Relaxed structures: Ba3Au4Al4

In Ba3Au4Al4, one Ba atom in 9 was replaced by Sr or Eu. All runs used one cell of 33 atoms, in which the atoms and the lattice relaxed.

Ba3Au4Al4 (I-42m), relaxed in PBEsol:
{"group": "I-42m", "cell": {"a": 8.144, "c": 8.112}, "sites": [["Al", "8i", 0.1314, 0.1314, 0.1315], ["Au", "8i", 0.1869, 0.1869, 0.813], ["Ba", "2b", 0, 0, 0.5], ["Ba", "4c", 0, 0.5, 0]]}

Ba3Au4Al4 (I-42m), relaxed in HSE06:
{"group": "I-42m", "cell": {"a": 8.238, "c": 8.196}, "sites": [["Al", "8i", 0.1305, 0.1305, 0.8697], ["Au", "8i", 0.1874, 0.1874, 0.1877], ["Ba", "2b", 0, 0, 0.5], ["Ba", "4c", 0, 0.5, 0]]}

Sr substituting for Ba in Ba3Au4Al4 (I-42m), 1 in 9, relaxed in PBEsol:
{"group": "I222", "cell": {"a": 8.074, "b": 8.153, "c": 24.367}, "sites": [["Al", "8k", 0.1315, 0.1319, 0.2895], ["Al", "8k", 0.1321, 0.1308, 0.6228], ["Al", "8k", 0.1333, 0.1302, 0.9566], ["Au", "8k", 0.1866, 0.1874, 0.3959], ["Au", "8k", 0.1871, 0.1868, 0.7289], ["Au", "8k", 0.1907, 0.1852, 0.0618], ["Ba", "2c", 0, 0, 0.5], ["Ba", "2d", 0, 0.5, 0], ["Ba", "4i", 0, 0, 0.1666], ["Ba", "4j", 0, 0.5, 0.1669], ["Ba", "4j", 0, 0.5, 0.3336], ["Sr", "2b", 0, 0.5, 0.5]]}

Sr substituting for Ba in Ba3Au4Al4 (I-42m), 1 in 9, relaxed in HSE06:
{"group": "I222", "cell": {"a": 8.161, "b": 8.247, "c": 24.625}, "sites": [["Al", "8k", 0.1304, 0.1312, 0.2897], ["Al", "8k", 0.131, 0.1297, 0.6233], ["Al", "8k", 0.1326, 0.129, 0.957], ["Au", "8k", 0.1869, 0.1883, 0.3962], ["Au", "8k", 0.1872, 0.1873, 0.7293], ["Au", "8k", 0.1918, 0.1858, 0.062], ["Ba", "2c", 0, 0, 0.5], ["Ba", "2d", 0, 0.5, 0], ["Ba", "4i", 0, 0, 0.1665], ["Ba", "4j", 0, 0.5, 0.1669], ["Ba", "4j", 0, 0.5, 0.3335], ["Sr", "2b", 0, 0.5, 0.5]]}

Eu substituting for Ba in Ba3Au4Al4 (I-42m), 1 in 9, spin-polarized, relaxed in PBEsol:
{"group": "I222", "cell": {"a": 8.039, "b": 8.152, "c": 24.376}, "sites": [["Al", "8k", 0.1308, 0.1316, 0.2895], ["Al", "8k", 0.1321, 0.1309, 0.6228], ["Al", "8k", 0.1351, 0.1303, 0.9566], ["Au", "8k", 0.1862, 0.1872, 0.3959], ["Au", "8k", 0.1879, 0.1871, 0.7289], ["Au", "8k", 0.1943, 0.1836, 0.0612], ["Ba", "2c", 0, 0, 0.5], ["Ba", "2d", 0, 0.5, 0], ["Ba", "4i", 0, 0, 0.1662], ["Ba", "4j", 0, 0.5, 0.1669], ["Ba", "4j", 0, 0.5, 0.3344], ["Eu", "2b", 0, 0.5, 0.5]]}

Eu substituting for Ba in Ba3Au4Al4 (I-42m), 1 in 9, spin-polarized, relaxed in HSE06 (doubtful):
{"group": "I222", "cell": {"a": 8.149, "b": 8.237, "c": 24.66}, "sites": [["Al", "8k", 0.1296, 0.1309, 0.2896], ["Al", "8k", 0.1305, 0.1299, 0.6232], ["Al", "8k", 0.1335, 0.1291, 0.9571], ["Au", "8k", 0.188, 0.1875, 0.396], ["Au", "8k", 0.1883, 0.1876, 0.7291], ["Au", "8k", 0.1938, 0.1851, 0.0616], ["Ba", "2c", 0, 0, 0.5], ["Ba", "2d", 0, 0.5, 0], ["Ba", "4i", 0, 0, 0.1662], ["Ba", "4j", 0, 0.5, 0.1669], ["Ba", "4j", 0, 0.5, 0.3344], ["Eu", "2b", 0, 0.5, 0.5]]}
